Relaxed structures: WVS3Se

Biaxial strain was applied to WVS3Se in the (0001) plane. Positive strain is tensile. The atoms and the rest of the lattice relaxed, so that the only stress is the imposed one.

WVS3Se (P3m1), spin-polarized, relaxed in r2SCAN+D3(BJ):
{"group": "P3m1", "cell": {"a": 3.205, "c": 12.329}, "sites": [["S", "1b", "1/3", "2/3", 0.6179], ["S", "1c", "2/3", "1/3", 0.134], ["S", "1c", "2/3", "1/3", 0.3721], ["Se", "1b", "1/3", "2/3", 0.8807], ["V", "1b", "1/3", "2/3", 0.2533], ["W", "1c", "2/3", "1/3", 0.7421]]}

WVS3Se (P3m1), spin-polarized, relaxed in rVV10:
{"group": "P3m1", "cell": {"a": 3.252, "c": 12.38}, "sites": [["S", "1b", "1/3", "2/3", 0.6164], ["S", "1c", "2/3", "1/3", 0.1331], ["S", "1c", "2/3", "1/3", 0.3727], ["Se", "1b", "1/3", "2/3", 0.8828], ["V", "1b", "1/3", "2/3", 0.2532], ["W", "1c", "2/3", "1/3", 0.7418]]}

WVS3Se (P3m1), spin-polarized, relaxed in HSE06+D3(BJ):
{"group": "P3m1", "cell": {"a": 3.152, "c": 11.9}, "sites": [["S", "1b", "1/3", "2/3", 0.6135], ["S", "1c", "2/3", "1/3", 0.1297], ["S", "1c", "2/3", "1/3", 0.3751], ["Se", "1b", "1/3", "2/3", 0.8864], ["V", "1b", "1/3", "2/3", 0.2526], ["W", "1c", "2/3", "1/3", 0.7427]]}

WVS3Se (P3m1), +0.5% biaxial strain in the (0001) plane, spin-polarized, relaxed in r2SCAN+D3(BJ):
{"group": "P3m1", "cell": {"a": 3.221, "c": 12.305}, "sites": [["S", "1b", "1/3", "2/3", 0.6181], ["S", "1c", "2/3", "1/3", 0.134], ["S", "1c", "2/3", "1/3", 0.372], ["Se", "1b", "1/3", "2/3", 0.8805], ["V", "1b", "1/3", "2/3", 0.2532], ["W", "1c", "2/3", "1/3", 0.7421]]}

WVS3Se (P3m1), +0.5% biaxial strain in the (0001) plane, spin-polarized, relaxed in rVV10:
{"group": "P3m1", "cell": {"a": 3.268, "c": 12.357}, "sites": [["S", "1b", "1/3", "2/3", 0.6167], ["S", "1c", "2/3", "1/3", 0.1332], ["S", "1c", "2/3", "1/3", 0.3726], ["Se", "1b", "1/3", "2/3", 0.8826], ["V", "1b", "1/3", "2/3", 0.2532], ["W", "1c", "2/3", "1/3", 0.7418]]}

WVS3Se (P3m1), +0.5% biaxial strain in the (0001) plane, spin-polarized, relaxed in HSE06+D3(BJ):
{"group": "P3m1", "cell": {"a": 3.167, "c": 11.854}, "sites": [["S", "1b", "1/3", "2/3", 0.6135], ["S", "1c", "2/3", "1/3", 0.1298], ["S", "1c", "2/3", "1/3", 0.3751], ["Se", "1b", "1/3", "2/3", 0.8863], ["V", "1b", "1/3", "2/3", 0.2527], ["W", "1c", "2/3", "1/3", 0.7425]]}

WVS3Se (P3m1), +1% biaxial strain in the (0001) plane, spin-polarized, relaxed in r2SCAN+D3(BJ):
{"group": "P3m1", "cell": {"a": 3.237, "c": 12.282}, "sites": [["S", "1b", "1/3", "2/3", 0.6184], ["S", "1c", "2/3", "1/3", 0.1341], ["S", "1c", "2/3", "1/3", 0.3719], ["Se", "1b", "1/3", "2/3", 0.8804], ["V", "1b", "1/3", "2/3", 0.2532], ["W", "1c", "2/3", "1/3", 0.7421]]}

WVS3Se (P3m1), +1% biaxial strain in the (0001) plane, spin-polarized, relaxed in rVV10:
{"group": "P3m1", "cell": {"a": 3.285, "c": 12.329}, "sites": [["S", "1b", "1/3", "2/3", 0.6169], ["S", "1c", "2/3", "1/3", 0.1332], ["S", "1c", "2/3", "1/3", 0.3725], ["Se", "1b", "1/3", "2/3", 0.8824], ["V", "1b", "1/3", "2/3", 0.2531], ["W", "1c", "2/3", "1/3", 0.7418]]}

WVS3Se (P3m1), +1% biaxial strain in the (0001) plane, spin-polarized, relaxed in HSE06+D3(BJ):
{"group": "P3m1", "cell": {"a": 3.183, "c": 11.825}, "sites": [["S", "1b", "1/3", "2/3", 0.6137], ["S", "1c", "2/3", "1/3", 0.1299], ["S", "1c", "2/3", "1/3", 0.3751], ["Se", "1b", "1/3", "2/3", 0.8862], ["V", "1b", "1/3", "2/3", 0.2527], ["W", "1c", "2/3", "1/3", 0.7425]]}

WVS3Se (P3m1), +1.5% biaxial strain in the (0001) plane, spin-polarized, relaxed in r2SCAN+D3(BJ):
{"group": "P3m1", "cell": {"a": 3.253, "c": 12.258}, "sites": [["S", "1b", "1/3", "2/3", 0.6187], ["S", "1c", "2/3", "1/3", 0.1341], ["S", "1c", "2/3", "1/3", 0.3717], ["Se", "1b", "1/3", "2/3", 0.8802], ["V", "1b", "1/3", "2/3", 0.2531], ["W", "1c", "2/3", "1/3", 0.7422]]}

WVS3Se (P3m1), +1.5% biaxial strain in the (0001) plane, spin-polarized, relaxed in rVV10:
{"group": "P3m1", "cell": {"a": 3.301, "c": 12.301}, "sites": [["S", "1b", "1/3", "2/3", 0.6171], ["S", "1c", "2/3", "1/3", 0.1332], ["S", "1c", "2/3", "1/3", 0.3725], ["Se", "1b", "1/3", "2/3", 0.8823], ["V", "1b", "1/3", "2/3", 0.2531], ["W", "1c", "2/3", "1/3", 0.7418]]}

WVS3Se (P3m1), +1.5% biaxial strain in the (0001) plane, spin-polarized, relaxed in HSE06+D3(BJ):
{"group": "P3m1", "cell": {"a": 3.199, "c": 11.805}, "sites": [["S", "1b", "1/3", "2/3", 0.614], ["S", "1c", "2/3", "1/3", 0.13], ["S", "1c", "2/3", "1/3", 0.375], ["Se", "1b", "1/3", "2/3", 0.8859], ["V", "1b", "1/3", "2/3", 0.2527], ["W", "1c", "2/3", "1/3", 0.7425]]}

WVS3Se (P3m1), +1.5% biaxial strain in the (0001) plane, other dimensions held, spin-polarized, relaxed in r2SCAN+D3(BJ):
{"group": "P3m1", "cell": {"a": 3.253, "c": 12.328}, "sites": [["S", "1b", "1/3", "2/3", 0.6193], ["S", "1c", "2/3", "1/3", 0.1347], ["S", "1c", "2/3", "1/3", 0.3712], ["Se", "1b", "1/3", "2/3", 0.8795], ["V", "1b", "1/3", "2/3", 0.2532], ["W", "1c", "2/3", "1/3", 0.7422]]}

WVS3Se (P3m1), +1.5% biaxial strain in the (0001) plane, other dimensions held, spin-polarized, relaxed in rVV10:
{"group": "P3m1", "cell": {"a": 3.301, "c": 12.381}, "sites": [["S", "1b", "1/3", "2/3", 0.6179], ["S", "1c", "2/3", "1/3", 0.1339], ["S", "1c", "2/3", "1/3", 0.3718], ["Se", "1b", "1/3", "2/3", 0.8815], ["V", "1b", "1/3", "2/3", 0.2531], ["W", "1c", "2/3", "1/3", 0.7418]]}

WVS3Se (P3m1), +1.5% biaxial strain in the (0001) plane, other dimensions held, spin-polarized, relaxed in HSE06+D3(BJ):
{"group": "P3m1", "cell": {"a": 3.199, "c": 11.897}, "sites": [["S", "1b", "1/3", "2/3", 0.6149], ["S", "1c", "2/3", "1/3", 0.1307], ["S", "1c", "2/3", "1/3", 0.3741], ["Se", "1b", "1/3", "2/3", 0.885], ["V", "1b", "1/3", "2/3", 0.2526], ["W", "1c", "2/3", "1/3", 0.7426]]}
